Relaxed structures: Zn4SSeTe2

One point defect at a time was put into Zn4SSeTe2: S-on-Te antisite (site 1 of 2); Te vacancy (site 2 of 2). The perfect cell has 32 atoms. Its lattice was held, and the atoms relaxed.

Zn4SSeTe2 (R3m), relaxed in HSE06:
{"group": "R3m", "cell": {"a": 4.147, "c": 40.593}, "sites": [["S", "3a", 0, 0, 0.6898], ["Se", "3a", 0, 0, 0.4334], ["Te", "3a", 0, 0, 0.1855], ["Te", "3a", 0, 0, 0.9418], ["Zn", "3a", 0, 0, 0.0072], ["Zn", "3a", 0, 0, 0.2504], ["Zn", "3a", 0, 0, 0.494], ["Zn", "3a", 0, 0, 0.7477]]}

A neutral S-on-Te antisite (site 1 of 2) in Zn4SSeTe2 (R3m), 32-atom cell, relaxed in HSE06:
{"group": "R3m", "cell": {"a": 8.295, "c": 40.593}, "sites": [["S", "3a", 0, 0, 0.1844], ["S", "3a", 0, 0, 0.6902], ["S", "9b", 0.0001, 0.5, 0.6899], ["Se", "3a", 0, 0, 0.4336], ["Se", "9b", 0.1683, 0.3367, 0.7683], ["Te", "3a", 0, 0, 0.9416], ["Te", "9b", 0.0068, 0.5034, 0.9405], ["Te", "9b", 0.1673, 0.3345, 0.5188], ["Zn", "3a", 0, 0, 0.0069], ["Zn", "3a", 0, 0, 0.2439], ["Zn", "3a", 0, 0, 0.4943], ["Zn", "3a", 0, 0, 0.7491], ["Zn", "9b", 0.0008, 0.5004, 0.748], ["Zn", "9b", 0.0019, 0.501, 0.0067], ["Zn", "9b", 0.002, 0.501, 0.2504], ["Zn", "9b", 0.1777, 0.3555, 0.8296]]}

A neutral S-on-Te antisite (site 1 of 2) in Zn4SSeTe2 (R3m), 32-atom cell, relaxed in PBEsol:
{"group": "R3m", "cell": {"a": 8.192, "c": 40.078}, "sites": [["S", "3a", 0, 0, 0.1843], ["S", "3a", 0, 0, 0.6901], ["S", "9b", 0.0002, 0.5001, 0.6898], ["Se", "3a", 0, 0, 0.4335], ["Se", "9b", 0.1683, 0.3366, 0.7682], ["Te", "3a", 0, 0, 0.9417], ["Te", "9b", 0.0073, 0.5037, 0.9406], ["Te", "9b", 0.1673, 0.3346, 0.5188], ["Zn", "3a", 0, 0, 0.0071], ["Zn", "3a", 0, 0, 0.2436], ["Zn", "3a", 0, 0, 0.4943], ["Zn", "3a", 0, 0, 0.7491], ["Zn", "9b", 0.0009, 0.5004, 0.7479], ["Zn", "9b", 0.002, 0.501, 0.0068], ["Zn", "9b", 0.0021, 0.5011, 0.2504], ["Zn", "9b", 0.178, 0.3559, 0.8296]]}

A neutral S-on-Te antisite (site 1 of 2) in Zn4SSeTe2 (R3m), 32-atom cell, relaxed in r2SCAN:
{"group": "R3m", "cell": {"a": 8.252, "c": 40.34}, "sites": [["S", "3a", 0, 0, 0.3098], ["S", "3a", 0, 0, 0.8156], ["S", "9b", 0.1667, 0.3335, 0.6435], ["Se", "3a", 0, 0, 0.5665], ["Se", "9b", 0.0034, 0.5017, 0.5651], ["Te", "3a", 0, 0, 0.0584], ["Te", "9b", 0.0011, 0.5006, 0.8146], ["Te", "9b", 0.17, 0.34, 0.3928], ["Zn", "3a", 0, 0, 0.2509], ["Zn", "3a", 0, 0, 0.5057], ["Zn", "3a", 0, 0, 0.7562], ["Zn", "3a", 0, 0, 0.993], ["Zn", "9b", 0.0224, 0.5112, 0.5038], ["Zn", "9b", 0.1671, 0.3342, 0.5854], ["Zn", "9b", 0.1676, 0.3352, 0.0829], ["Zn", "9b", 0.1677, 0.3353, 0.3266]]}

A neutral Te vacancy (site 2 of 2) in Zn4SSeTe2 (R3m), 32-atom cell, relaxed in HSE06:
{"group": "R3m", "cell": {"a": 8.295, "c": 40.593}, "sites": [["S", "3a", 0, 0, 0.6892], ["S", "9b", 0.0029, 0.5014, 0.6889], ["Se", "3a", 0, 0, 0.4347], ["Se", "9b", 0.1669, 0.3337, 0.7661], ["Te", "3a", 0, 0, 0.1858], ["Te", "9b", 0.1697, 0.3394, 0.5196], ["Te", "9b", 0.1714, 0.3428, 0.2728], ["Zn", "3a", 0, 0, 0.0173], ["Zn", "3a", 0, 0, 0.2525], ["Zn", "3a", 0, 0, 0.4973], ["Zn", "3a", 0, 0, 0.7473], ["Zn", "9b", 0.1672, 0.3344, 0.827], ["Zn", "9b", 0.1682, 0.3364, 0.081], ["Zn", "9b", 0.1702, 0.3404, 0.3374], ["Zn", "9b", 0.2034, 0.4069, 0.5852]]}

A neutral Te vacancy (site 2 of 2) in Zn4SSeTe2 (R3m), 32-atom cell, relaxed in PBEsol:
{"group": "R3m", "cell": {"a": 8.192, "c": 40.078}, "sites": [["S", "3a", 0, 0, 0.689], ["S", "9b", 0.0016, 0.5008, 0.6886], ["Se", "3a", 0, 0, 0.4351], ["Se", "9b", 0.1668, 0.3336, 0.766], ["Te", "3a", 0, 0, 0.186], ["Te", "9b", 0.1702, 0.3404, 0.5201], ["Te", "9b", 0.1723, 0.3447, 0.2724], ["Zn", "3a", 0, 0, 0.0174], ["Zn", "3a", 0, 0, 0.2526], ["Zn", "3a", 0, 0, 0.4978], ["Zn", "3a", 0, 0, 0.7471], ["Zn", "9b", 0.1673, 0.3346, 0.8269], ["Zn", "9b", 0.1682, 0.3364, 0.0808], ["Zn", "9b", 0.17, 0.34, 0.3373], ["Zn", "9b", 0.2073, 0.4146, 0.5856]]}

A neutral Te vacancy (site 2 of 2) in Zn4SSeTe2 (R3m), 32-atom cell, relaxed in r2SCAN:
{"group": "R3m", "cell": {"a": 8.252, "c": 40.34}, "sites": [["S", "3a", 0, 0, 0.3108], ["S", "9b", 0.168, 0.336, 0.6445], ["Se", "3a", 0, 0, 0.5652], ["Se", "9b", 0.0003, 0.5002, 0.5673], ["Te", "3a", 0, 0, 0.8142], ["Te", "9b", 0.0064, 0.5032, 0.8136], ["Te", "9b", 0.0096, 0.5048, 0.0607], ["Zn", "3a", 0, 0, 0.2527], ["Zn", "3a", 0, 0, 0.5025], ["Zn", "3a", 0, 0, 0.7475], ["Zn", "3a", 0, 0, 0.9825], ["Zn", "9b", 0.0011, 0.5006, 0.5064], ["Zn", "9b", 0.003, 0.5015, 0.2524], ["Zn", "9b", 0.007, 0.5035, 0.996], ["Zn", "9b", 0.0786, 0.5393, 0.748]]}
